Relaxed structures: Ga4AlAs4Sb

Films of Ga4AlAs4Sb with (010) faces were cut to different thicknesses. Each has the bulk's composition, and bare surfaces. Indices refer to the conventional cell of the ordered crystal (Cm). The in-plane lattice was held at the bulk's, and all atoms relaxed.

The (010) surface of Ga4AlAs4Sb (Cm), 4.1 Å film, relaxed in PBEsol:
20
Lattice="20.3566 0.0002 0 -0.0058 5.7409 0 0 0 15.0377" pbc="T T F"
Sb 12.22 1.66 5.936
As 8.051 1.663 6.274
As 16.37 1.662 6.259
As 4.053 1.648 6.385
As 0.015 1.663 6.376
Ga 14.339 2.681 7.12
Al 10.087 2.667 7.155
Ga 6.073 2.659 7.289
Ga 18.343 2.652 7.291
Ga 2.034 2.574 7.404
Ga 12.21 5.445 7.634
Ga 8.161 5.522 7.747
Ga 16.248 5.529 7.749
Al 20.262 5.538 7.882
Ga 4.157 5.551 7.918
As 10.19 4.533 8.662
As 14.229 4.518 8.653
As 6.189 4.532 8.779
As 18.226 4.534 8.764
Sb 2.038 4.531 9.102

The (010) surface of Ga4AlAs4Sb (Cm), 6.1 Å film, relaxed in PBEsol:
30
Lattice="20.3566 0.0002 0 -0.0058 5.7409 0 0 0 17.0754" pbc="T T F"
Sb 12.224 1.358 6.116
As 4.112 1.398 6.27
As 8.057 1.411 6.319
As 16.356 1.427 6.316
As 20.314 1.42 6.282
Ga 2.043 2.538 6.857
Ga 6.07 2.68 6.919
Al 10.059 2.658 6.915
Ga 14.356 2.679 6.902
Ga 18.343 2.685 6.93
Ga 12.211 0.169 8.538
Ga 4.202 0.345 8.538
Ga 8.145 0.28 8.538
Ga 16.286 0.283 8.538
Al 20.231 0.363 8.538
As 6.137 4.531 8.538
As 10.134 4.501 8.538
As 14.279 4.511 8.538
As 18.287 4.545 8.538
Sb 2.037 4.554 8.538
Ga 18.343 2.685 10.145
Ga 2.043 2.538 10.218
Ga 6.07 2.68 10.156
Al 10.059 2.658 10.16
Ga 14.356 2.679 10.174
As 4.112 1.398 10.805
As 8.057 1.411 10.756
As 16.356 1.427 10.759
As 20.314 1.42 10.793
Sb 12.224 1.358 10.959

The (010) surface of Ga4AlAs4Sb (Cm), 8.2 Å film, relaxed in PBEsol:
40
Lattice="20.3566 0.0002 0 -0.0058 5.7409 0 0 0 19.1131" pbc="T T F"
Sb 12.221 1.401 6.021
As 4.115 1.377 6.303
As 8.041 1.418 6.306
As 16.376 1.429 6.293
As 20.315 1.405 6.288
Ga 2.041 2.463 6.976
Ga 6.063 2.625 7.048
Al 10.055 2.586 7.009
Ga 14.364 2.607 6.971
Ga 18.354 2.629 7.045
Ga 12.219 0.037 8.305
Ga 8.136 0.175 8.426
Ga 16.284 0.173 8.414
Ga 4.186 0.209 8.478
Al 20.241 0.238 8.452
Sb 2.03 4.447 8.636
As 6.14 4.461 8.632
As 10.131 4.455 8.564
As 14.287 4.45 8.551
As 18.282 4.471 8.621
As 8.107 1.601 10.493
Sb 12.212 1.577 10.477
As 16.321 1.591 10.481
As 20.312 1.585 10.549
As 4.111 1.579 10.562
Ga 14.361 3.08 10.635
Ga 6.103 3.043 10.699
Ga 18.312 3.045 10.687
Al 10.059 3.109 10.661
Ga 2.038 2.908 10.809
Ga 12.217 5.334 12.138
Ga 4.183 5.478 12.143
Ga 8.173 5.499 12.068
Ga 16.238 5.495 12.065
Al 20.23 5.457 12.104
As 14.29 4.248 12.81
As 6.195 4.299 12.82
As 10.133 4.276 12.825
As 18.217 4.289 12.807
Sb 2.039 4.272 13.092
